PbAs2CSe5 (P3m1)

This crystal was modelled from GeAs2CTe5 (P3m1; itself made from Ge2As2Te5 by substitution) by replacing Te by Se, then replacing Ge by Pb.

Method
VASP relaxed the cell in rev-vdW-DF2, with PBE PAW potentials (C, As, Se, Pb_d), a 520 eV cutoff, Gaussian smearing of 0.1 eV. That geometry also served for the hybrid HSE06@PBE (GPAW) and GLLB-SC (GPAW).

Computing times, on virtual CPUs of a shared server
Method | k-points | One run
rev-vdW-DF2 (VASP) | 10×10×2 | not given
GLLB-SC (GPAW) | 10×10×2 | 90 s on 2 CPUs
HSE06@PBE (GPAW) | 5×5×1 | 61 s on 2 CPUs
One run is the wall time to compute the 9-atom cell from scratch, at fixed geometry with those k-points, plus any analysis of its bands, orbitals and charges, which differs between methods.

A machine-learned potential finds that this structure, once disturbed, distorts and gains at least 155 meV per atom. Spin-orbit coupling is left out of the properties listed below, though the crystal holds Pb. The formation energy's elemental references include diamond-cubic C.

Structure
data_PbAs2CSe5
_symmetry_space_group_name_H-M 'P3m1'
_symmetry_Int_Tables_number 156
_cell_length_a 3.804
_cell_length_b 3.804
_cell_length_c 15.759
_cell_angle_alpha 90
_cell_angle_beta 90
_cell_angle_gamma 120
loop_
_atom_site_label
_atom_site_fract_x
_atom_site_fract_y
_atom_site_fract_z
C1 0.3333 0.6667 0.6258
Pb1 0.6667 0.3333 0.4099
As1 0 0 0.8102
As2 0 0 0.1665
Se1 0.6667 0.3333 0.6973
Se2 0.3333 0.6667 0.9028
Se3 0.6667 0.3333 0.073
Se4 0 0 0.5391
Se5 0.3333 0.6667 0.2753

Properties
Property | Method and value
Band gap (eV) | rev-vdW-DF2 gives 0.10, HSE06@PBE gives 0.34, GLLB-SC gives 0.27
Formation energy (eV/atom) | rev-vdW-DF2 gives 0.343
Volume per atom (Å³) | rev-vdW-DF2 gives 21.94

The rev-vdW-DF2 gap is so narrow that the bands may be crossed or inverted.

Stability
In rev-vdW-DF2 it is unstable against its elements.